Computed properties of RuAgPt2 (P3m1)

This crystal was built from RuAgCu2 (P3m1; itself made from Cu by substitution) by replacing Cu by Pt.

How was it computed?
PBEsol: plane-wave DFT (our DFT code), gave the structure
SevenNet-0: machine-learned potential, relaxed for itself

Computing times, on virtual CPUs of a shared Intel Xeon (Granite Rapids) server
Method | k-points | One run
PBEsol (our DFT code) | 17×17×5 | 66 s on 1 CPU
r2SCAN (our DFT code) | 17×17×5 | 66 s on 1 CPU
SevenNet-0 | n/a | under 1 s on 1 CPU
One run is the wall time to compute the 4-atom cell from scratch, at fixed geometry with those k-points, plus any analysis of its bands, orbitals and charges, which differs between methods.

The plasma energy is the unscreened one, from the bands' slopes on the Fermi surface, which was sampled on a fine grid of its own, and not on the k-mesh. It is not the plasmon's energy, which is shifted by transitions between bands. Among metals that have been measured, Drude fits to optical data mostly come within 10% of such values for simple and noble metals. They are up to about 40% lower for transition metals and their compounds, and lower still for strongly correlated ones. The mean over directions is a root mean square. Spin-orbit coupling can matter with Pt: in tests on metals with 5d elements, it lowered the plasma energy by 5% typically and 17% at most. The resistivity is only the part that phonons cause in a perfect, ordered crystal, by the Boltzmann equation with harmonic phonons and no thermal expansion. In tests, half of 39 compounds measured 1.2 to 2 times PBEsol's, in part from their defects. A third measured more, carbides often several times as much, and a few somewhat less. Spin-orbit coupling is left out, and can matter with Pt: in tests with Ta, W, Re, Ir and Pt, leaving it out put the resistivity 4 to 36% low. The mean over directions is the inverse of the mean conductivity, and is near a polycrystal's value.

Where are the atoms?
The crystal is trigonal (P3m1). Its primitive cell in extended XYZ format, in Å:
4
Lattice="2.7345 0 0 -1.3673 2.3682 0 0 0 9.2698" pbc="T T T"
Pt 0 1.579 5.828
Pt 1.367 0.789 8.208
Ru 0 1.579 1.072
Ag 1.367 0.789 3.433

What does the calculation predict?
Method | Formation energy (eV/atom) | Volume per atom (Å³) | Resistivity from phonons at 300 K (mean over directions), in μΩ cm | Drude plasma energy (mean over directions), in eV
PBEsol | 0.173 | 15.01 | 24.5 | 5.35
SevenNet-0 | 0.204 | 15.73 | n/a | n/a

It has no band gap in PBEsol, and the states at the Fermi level are mainly Ru d and Pt d. Local-orbital vdW-DF2 in the program SIESTA disagrees on the volume per atom, giving 17.37 Å³.

What is known of its stability?
At 0 K, PBEsol finds no imaginary vibration in a supercell of 128 atoms, though SevenNet-0 finds it unstable, with imaginary vibration in a supercell of 64 atoms (down to 83i cm⁻¹). In PBEsol it is unstable against its elements.